Relaxed structures: As2Se5

In As2Se5, every As atom was replaced by P, Sb or Bi. Each began in the structure of As2Se5, and the atoms and the lattice relaxed within its symmetry.

P2Se5 (Fdd2), relaxed in PBEsol:
{"group": "Fdd2", "cell": {"a": 11.091, "b": 28.596, "c": 5.973}, "sites": [["P", "16b", 0.0557, 0.1074, 0.0285], ["Se", "8a", 0, 0, 0.2882], ["Se", "16b", 0.0219, 0.3954, 0.1729], ["Se", "16b", 0.1047, 0.2859, 0.3106]]}

P2Se5 (Fdd2), relaxed in r2SCAN:
{"group": "Fdd2", "cell": {"a": 11.118, "b": 28.994, "c": 6.153}, "sites": [["P", "16b", 0.0603, 0.1062, 0.0292], ["Se", "8a", 0, 0, 0.2759], ["Se", "16b", 0.018, 0.3949, 0.1848], ["Se", "16b", 0.1046, 0.2845, 0.3041]]}

Sb2Se5 (Fdd2), relaxed in PBEsol:
{"group": "Fdd2", "cell": {"a": 13.337, "b": 30.078, "c": 5.357}, "sites": [["Sb", "16b", 0.0644, 0.3805, 0.5447], ["Se", "8a", 0, 0, 0.3257], ["Se", "16b", 0.0684, 0.053, 0.051], ["Se", "16b", 0.0973, 0.1617, 0.8975]]}

Bi2Se5 (Fdd2), relaxed in PBEsol:
{"group": "Fdd2", "cell": {"a": 15.627, "b": 30.325, "c": 4.038}, "sites": [["Bi", "16b", 0.088, 0.3774, 0.5748], ["Se", "8a", 0, 0, 0.4086], ["Se", "16b", 0.041, 0.0574, 0.0343], ["Se", "16b", 0.0708, 0.1698, 0.8427]]}

Bi2Se5 (Fdd2), relaxed in r2SCAN:
{"group": "Fdd2", "cell": {"a": 15.837, "b": 31.025, "c": 4.15}, "sites": [["Bi", "16b", 0.0833, 0.3803, 0.5697], ["Se", "8a", 0, 0, 0.3949], ["Se", "16b", 0.043, 0.0565, 0.0491], ["Se", "16b", 0.074, 0.1679, 0.8398]]}

P2Se5 (Fdd2), held on the lattice of As2Se5, relaxed in PBEsol:
{"group": "Fdd2", "cell": {"a": 11.749, "b": 29.694, "c": 5.893}, "sites": [["P", "16b", 0.0465, 0.1081, 0.0354], ["Se", "8a", 0, 0, 0.2806], ["Se", "16b", 0.0352, 0.3923, 0.1793], ["Se", "16b", 0.1196, 0.2888, 0.3011]]}

P2Se5 (Fdd2), held on the lattice of As2Se5, relaxed in r2SCAN:
{"group": "Fdd2", "cell": {"a": 11.647, "b": 29.674, "c": 6.222}, "sites": [["P", "16b", 0.0579, 0.1068, 0.0332], ["Se", "8a", 0, 0, 0.2646], ["Se", "16b", 0.0217, 0.3921, 0.1937], ["Se", "16b", 0.1141, 0.2861, 0.2968]]}
